Relaxed structures: Pb6SnS7

The amount of P in Pb6SnS7 was varied, by putting it in place of one S atom (site 1 of 4) in cells of 42 and 14 atoms. In each cell the atoms and the lattice relaxed.

P substituting for S (site 1 of 4) in Pb6SnS7 (R-3m), 4.76% P, relaxed in PBE (Quantum ESPRESSO):
42
Lattice="6.3212 -3.6496 0.0133 -6.3335 -3.6708 -0.0066 2.0691 -1.1946 -24.1251" pbc="T T T"
Sn -0.133 -4.932 -24.092
Sn 4.193 -4.739 -24.085
Sn 2.159 -1.246 -24.073
S 2.051 -6.076 -22.493
S -0.046 -2.409 -22.499
P 4.202 -2.426 -22.531
Pb -2.154 -3.692 -20.794
Pb 2.108 -3.609 -20.787
Pb 6.264 -3.616 -20.794
S -0.043 -4.857 -19.013
S 4.172 -4.855 -19.007
S 2.113 -1.22 -18.998
Pb 2.077 -6.082 -17.301
Pb -0.028 -2.429 -17.308
Pb 4.195 -2.422 -17.304
S 2.076 -3.652 -15.536
S -2.133 -3.642 -15.542
S 6.31 -3.643 -15.512
Pb -0.026 -4.871 -13.817
Pb 4.193 -4.862 -13.811
Pb 2.085 -1.204 -13.817
S -0.02 -2.428 -12.056
S 2.08 -6.089 -12.049
S 4.193 -2.421 -12.04
Pb -2.138 -3.657 -10.335
Pb 2.086 -3.64 -10.328
Pb 6.306 -3.641 -10.32
S -0.032 -4.875 -8.559
S 4.194 -4.855 -8.553
S 2.089 -1.206 -8.586
Pb 2.08 -6.087 -6.836
Pb -0.022 -2.428 -6.843
Pb 4.203 -2.427 -6.841
S 2.08 -3.687 -5.073
S -2.101 -3.629 -5.08
S 6.279 -3.625 -5.108
Pb -0.005 -4.875 -3.351
Pb 2.082 -1.202 -3.351
Pb 4.207 -4.879 -3.344
S 2.123 -6.128 -1.629
S 0.035 -2.445 -1.636
S 4.119 -2.378 -1.605

P substituting for S (site 1 of 4) in Pb6SnS7 (R-3m), 14.3% P, relaxed in PBE (Quantum ESPRESSO):
14
Lattice="-2.0889 3.618 0 2.0889 3.618 0 -2.0889 -1.206 -24.4028" pbc="T T T"
Sn 0 2.412 -24.213
P -2.089 1.206 -22.871
Pb -2.089 3.618 -21.007
S 0 2.412 -19.272
Pb -2.089 1.206 -17.471
S -2.089 3.618 -15.771
Pb 0 2.412 -13.934
S -2.089 1.206 -12.254
Pb -2.089 3.618 -10.4
S 0 2.412 -8.733
Pb 0 4.824 -6.864
S -2.089 3.618 -5.212
Pb 0 2.412 -3.32
S 0 4.824 -1.699
